Crystal record: Nb2MnRu3 (P4/mmm)

Nb2MnRu3 was derived from V2MnRu3 (P4/mmm) by replacing V by Nb.

The geometry is from PBEsol (VASP, 500 eV cutoff) under symmetry constraints. Single-point runs followed with mBEEF (VASP). Values from the machine-learned potential PET-OMat-S follow a separate relaxation.

Computing times, on virtual CPUs of a shared Intel Xeon server
Method | k-points | One run
PBEsol (VASP) | 12×12×4 | not given
mBEEF (VASP) | 12×12×4 | not given
r2SCAN (Quantum ESPRESSO) | 12×12×4 | 5.4 min on 16 CPUs
PET-OMat-S | n/a | under 1 s on 1 CPU
One run is the wall time to compute the 6-atom cell from scratch, at fixed geometry with those k-points, plus any analysis of its bands, orbitals and charges, which differs between methods.

The formation energy's elemental references include antiferromagnetic fcc Mn. The anisotropy is the energy with the spins across an axis, as a mean over such directions, less that with them along it. Here that axis is the crystal's main axis of symmetry. It is the spin-orbit part alone, with no dipolar or shape energy, for a perfectly ordered crystal at 0 K, from the magnetic force theorem on a finer k-mesh than the one listed (in the first method, 21×21×7). In tests on 17 metals, PBEsol gave the measured sign for 16, but came within a factor of two for only 10. mBEEF is a meta-GGA that was fitted to molecules, solids and adsorption together. Bulk Nb2MnRu3 was computed with parallel spins. At its relaxed geometry under PBEsol, the lower of two antiparallel starts ends about 25 meV per magnetic atom lower, so the moment, gap and stability given are not the ground state's.

The crystal is tetragonal (P4/mmm). Its primitive cell in extended XYZ format, in Å:
6
Lattice="3.1316 0 0 0 3.1316 0 0 0 9.0409" pbc="T T T"
Nb 0 0 2.901
Nb 0 0 6.14
Mn 0 0 0
Ru 1.566 1.566 4.52
Ru 1.566 1.566 1.457
Ru 1.566 1.566 7.584

Formation energy (eV/atom): PBEsol gives −0.143, PET-OMat-S gives −0.156
Spin moment per atom (μB): PBEsol gives 0.71, mBEEF gives 0.73
Volume per atom (Å³): PBEsol gives 14.78, PET-OMat-S gives 15.45
Magnetocrystalline anisotropy (positive for an easy axis), in meV/atom: PBEsol gives −0.035

It has no band gap in PBEsol, and the states at the Fermi level are mainly Ru d and Nb d.

At 0 K, PET-OMat-S finds no imaginary vibration in a supercell of 24 atoms.